Crystal record: HfZrCoSi2 (I-4m2)

The starting structure is that of Co2ZrSi2 (I4/mmm), with 1/2 of the Co replaced by Hf in one ordered arrangement.

How was it computed?
We optimised the atoms and lattice with plane-wave PBEsol in VASP, keeping the symmetry. We then ran the hybrid HSE06 (our DFT code) on the result.

Computing times, on virtual CPUs of a shared Intel Xeon server
Method | k-points | One run
PBEsol (VASP) | 10×10×10 | not given
r2SCAN (our DFT code) | 10×10×10 | 2.3 min on 1 CPU
HSE06 (our DFT code) | 8×8×8 | 98 s on 8 CPUs
PBEsol+DMFT (w2dynamics) | 12×12×12 | not given
One run is the wall time to compute the 5-atom cell from scratch, at fixed geometry with those k-points, plus any analysis of its bands, orbitals and charges, which differs between methods. DMFT's k-points and times are for primitive cells, which can have fewer atoms, and one run covers its bands and all the iterations of its loop.

The anisotropy is the energy with the spins across an axis, as a mean over such directions, less that with them along it. Here that axis is the crystal's main axis of symmetry. It is the spin-orbit part alone, with no dipolar or shape energy, for a perfectly ordered crystal at 0 K, from the magnetic force theorem on a finer k-mesh than the one listed (in the first method, 17×17×17). In tests on 17 metals, PBEsol gave the measured sign for 16, but came within a factor of two for only 10. HSE06 tends to make a metal's bands too wide and its moments too large, so a GGA is often nearer to measurement. Bulk HfZrCoSi2 was computed with parallel spins. At its relaxed geometry under PBEsol, one antiparallel start ends within 15 meV per magnetic atom, so the true order is left open.

Where are the atoms?
data_HfZrCoSi2
_symmetry_space_group_name_H-M 'I-4m2'
_symmetry_Int_Tables_number 119
_cell_length_a 3.803
_cell_length_b 3.803
_cell_length_c 11.202
_cell_angle_alpha 90
_cell_angle_beta 90
_cell_angle_gamma 90
loop_
_atom_site_label
_atom_site_fract_x
_atom_site_fract_y
_atom_site_fract_z
Si1 0 0 0.3979
Co1 0 0.5 0.25
Zr1 0 0 0
Hf1 0.5 0 0.25

What is known of its stability?
At 0 K, PBEsol in our DFT code finds no imaginary vibration at the zone centre.

What does the calculation predict?
Property | Method and value
Formation energy (eV/atom) | PBEsol gives −0.531
Spin moment per atom (μB) | PBEsol gives 0.20, HSE06 gives 0.33
Volume per atom (Å³) | PBEsol gives 16.20
Magnetocrystalline anisotropy (positive for an easy axis), in meV/atom | PBEsol gives 0.061

It has no band gap in PBEsol, and the states at the Fermi level are mainly Co d, Zr d and Hf d. It has none in HSE06 either. In our DFT code, PBEsol gives a magnetocrystalline anisotropy (positive for an easy axis) of 0.090 meV/atom. r2SCAN in our DFT code disagrees on the magnetocrystalline anisotropy (positive for an easy axis), giving 0.152 meV/atom. The hybrid MN12-SX in the program VASP has no result, as it failed a test of convergence. Dynamical mean-field theory (PBEsol+DMFT in w2dynamics; U = 7.3 eV and J = 0.88 eV on Co d) describes the paramagnet at 600 K. Such results depend on U and J. The paramagnet is a Fermi liquid. It has a mass enhancement of 1.4 and no large unscreened d moment.